Relaxed structures: W2SeS2Te

A uniaxial stress strained W2SeS2Te along [001]. Positive strain is tensile. Indices refer to the conventional cell of the ordered crystal (Cm). The atoms and the rest of the lattice relaxed, so that the only stress is the imposed one.

W2SeS2Te (Cm), -1% uniaxial strain along [001], relaxed in r2SCAN+rVV10:
{"group": "Cm", "cell": {"a": 27.215, "b": 3.293, "c": 5.608, "beta": 100.6}, "sites": [["S", "2a", 0.0554, 0.5, 0.8694], ["S", "2a", 0.1937, 0.5, 0.3796], ["S", "2a", 0.4409, 0, 0.7671], ["S", "2a", 0.442, 0.5, 0.2676], ["Se", "2a", 0.062, 0, 0.3745], ["Se", "2a", 0.311, 0, 0.9837], ["Te", "2a", 0.1771, 0, 0.8658], ["Te", "2a", 0.3223, 0.5, 0.4959], ["W", "2a", 0.2492, 0, 0.5927], ["W", "2a", 0.2494, 0.5, 0.0985], ["W", "2a", 0.4984, 0.5, 0.655], ["W", "2a", 0.4985, 0, 0.1501]]}

W2SeS2Te (Cm), -1% uniaxial strain along [001], relaxed in rVV10:
{"group": "Cm", "cell": {"a": 27.227, "b": 3.344, "c": 5.689, "beta": 100.62}, "sites": [["S", "2a", 0.056, 0.5, 0.8691], ["S", "2a", 0.1928, 0.5, 0.3797], ["S", "2a", 0.4401, 0, 0.7669], ["S", "2a", 0.4413, 0.5, 0.2673], ["Se", "2a", 0.0632, 0, 0.3746], ["Se", "2a", 0.3121, 0, 0.9842], ["Te", "2a", 0.1757, 0, 0.8658], ["Te", "2a", 0.3236, 0.5, 0.4964], ["W", "2a", 0.2491, 0, 0.5926], ["W", "2a", 0.2493, 0.5, 0.0987], ["W", "2a", 0.4984, 0.5, 0.6549], ["W", "2a", 0.4985, 0, 0.1499]]}

W2SeS2Te (Cm), -0.5% uniaxial strain along [001], relaxed in r2SCAN+rVV10:
{"group": "Cm", "cell": {"a": 27.201, "b": 3.29, "c": 5.636, "beta": 100.69}, "sites": [["S", "2a", 0.0553, 0.5, 0.8699], ["S", "2a", 0.1937, 0.5, 0.3791], ["S", "2a", 0.4409, 0, 0.7674], ["S", "2a", 0.4421, 0.5, 0.2679], ["Se", "2a", 0.0619, 0, 0.375], ["Se", "2a", 0.3109, 0, 0.9834], ["Te", "2a", 0.1772, 0, 0.8653], ["Te", "2a", 0.3223, 0.5, 0.4956], ["W", "2a", 0.2492, 0, 0.5926], ["W", "2a", 0.2494, 0.5, 0.0987], ["W", "2a", 0.4984, 0.5, 0.6552], ["W", "2a", 0.4985, 0, 0.15]]}

W2SeS2Te (Cm), -0.5% uniaxial strain along [001], relaxed in rVV10:
{"group": "Cm", "cell": {"a": 27.213, "b": 3.34, "c": 5.718, "beta": 100.71}, "sites": [["S", "2a", 0.0586, 0, 0.7324], ["S", "2a", 0.0599, 0.5, 0.2328], ["S", "2a", 0.3072, 0, 0.6209], ["S", "2a", 0.444, 0, 0.1303], ["Se", "2a", 0.1881, 0.5, 0.0162], ["Se", "2a", 0.4368, 0.5, 0.6249], ["Te", "2a", 0.1765, 0, 0.5037], ["Te", "2a", 0.3243, 0.5, 0.1348], ["W", "2a", 0.0015, 0.5, 0.8502], ["W", "2a", 0.0016, 0, 0.345], ["W", "2a", 0.2507, 0, 0.9012], ["W", "2a", 0.251, 0.5, 0.4075]]}

W2SeS2Te (Cm), +0.5% uniaxial strain along [001], relaxed in r2SCAN+rVV10:
{"group": "Cm", "cell": {"a": 27.164, "b": 3.283, "c": 5.693, "beta": 100.83}, "sites": [["S", "2a", 0.0553, 0.5, 0.8719], ["S", "2a", 0.1937, 0.5, 0.377], ["S", "2a", 0.4409, 0, 0.7692], ["S", "2a", 0.4422, 0.5, 0.2698], ["Se", "2a", 0.0619, 0, 0.3768], ["Se", "2a", 0.3108, 0, 0.9814], ["Te", "2a", 0.1773, 0, 0.8633], ["Te", "2a", 0.3223, 0.5, 0.4938], ["W", "2a", 0.2492, 0, 0.5911], ["W", "2a", 0.2494, 0.5, 0.0979], ["W", "2a", 0.4984, 0.5, 0.6567], ["W", "2a", 0.4985, 0, 0.151]]}

W2SeS2Te (Cm), +0.5% uniaxial strain along [001], relaxed in rVV10:
{"group": "Cm", "cell": {"a": 27.171, "b": 3.334, "c": 5.775, "beta": 100.85}, "sites": [["S", "2a", 0.056, 0.5, 0.8717], ["S", "2a", 0.1928, 0.5, 0.377], ["S", "2a", 0.4401, 0, 0.769], ["S", "2a", 0.4414, 0.5, 0.2695], ["Se", "2a", 0.0631, 0, 0.377], ["Se", "2a", 0.3119, 0, 0.9819], ["Te", "2a", 0.1759, 0, 0.8632], ["Te", "2a", 0.3235, 0.5, 0.4944], ["W", "2a", 0.2491, 0, 0.5911], ["W", "2a", 0.2493, 0.5, 0.0981], ["W", "2a", 0.4984, 0.5, 0.6565], ["W", "2a", 0.4985, 0, 0.1507]]}

W2SeS2Te (Cm), +1% uniaxial strain along [001], relaxed in r2SCAN+rVV10:
{"group": "Cm", "cell": {"a": 27.146, "b": 3.28, "c": 5.721, "beta": 100.91}, "sites": [["S", "2a", 0.0553, 0.5, 0.8726], ["S", "2a", 0.1938, 0.5, 0.3762], ["S", "2a", 0.4409, 0, 0.7699], ["S", "2a", 0.4422, 0.5, 0.2705], ["Se", "2a", 0.0618, 0, 0.3775], ["Se", "2a", 0.3107, 0, 0.9807], ["Te", "2a", 0.1774, 0, 0.8625], ["Te", "2a", 0.3222, 0.5, 0.4932], ["W", "2a", 0.2492, 0, 0.5907], ["W", "2a", 0.2494, 0.5, 0.0977], ["W", "2a", 0.4984, 0.5, 0.6572], ["W", "2a", 0.4986, 0, 0.1513]]}

W2SeS2Te (Cm), +1% uniaxial strain along [001], relaxed in rVV10:
{"group": "Cm", "cell": {"a": 27.151, "b": 3.331, "c": 5.804, "beta": 100.93}, "sites": [["S", "2a", 0.056, 0.5, 0.8725], ["S", "2a", 0.1928, 0.5, 0.3761], ["S", "2a", 0.4401, 0, 0.7696], ["S", "2a", 0.4415, 0.5, 0.2702], ["Se", "2a", 0.0631, 0, 0.3777], ["Se", "2a", 0.3118, 0, 0.9811], ["Te", "2a", 0.176, 0, 0.8624], ["Te", "2a", 0.3234, 0.5, 0.4938], ["W", "2a", 0.2491, 0, 0.5906], ["W", "2a", 0.2493, 0.5, 0.0979], ["W", "2a", 0.4984, 0.5, 0.6571], ["W", "2a", 0.4985, 0, 0.151]]}

W2SeS2Te (Cm), +1% uniaxial strain along [001], other dimensions held, relaxed in r2SCAN+rVV10:
{"group": "Cm", "cell": {"a": 27.19, "b": 3.287, "c": 5.721, "beta": 100.85}, "sites": [["S", "2a", 0.0552, 0.5, 0.8717], ["S", "2a", 0.1939, 0.5, 0.3772], ["S", "2a", 0.4411, 0, 0.7695], ["S", "2a", 0.4423, 0.5, 0.2702], ["Se", "2a", 0.0617, 0, 0.3767], ["Se", "2a", 0.3106, 0, 0.981], ["Te", "2a", 0.1775, 0, 0.8635], ["Te", "2a", 0.3221, 0.5, 0.4934], ["W", "2a", 0.2492, 0, 0.5912], ["W", "2a", 0.2494, 0.5, 0.0983], ["W", "2a", 0.4984, 0.5, 0.6567], ["W", "2a", 0.4986, 0, 0.1508]]}

W2SeS2Te (Cm), +1% uniaxial strain along [001], other dimensions held, relaxed in rVV10:
{"group": "Cm", "cell": {"a": 27.198, "b": 3.337, "c": 5.804, "beta": 100.87}, "sites": [["S", "2a", 0.0559, 0.5, 0.8716], ["S", "2a", 0.193, 0.5, 0.3771], ["S", "2a", 0.4403, 0, 0.7694], ["S", "2a", 0.4416, 0.5, 0.27], ["Se", "2a", 0.0629, 0, 0.3768], ["Se", "2a", 0.3116, 0, 0.9813], ["Te", "2a", 0.1761, 0, 0.8633], ["Te", "2a", 0.3233, 0.5, 0.4939], ["W", "2a", 0.2491, 0, 0.591], ["W", "2a", 0.2493, 0.5, 0.0984], ["W", "2a", 0.4984, 0.5, 0.6566], ["W", "2a", 0.4985, 0, 0.1505]]}
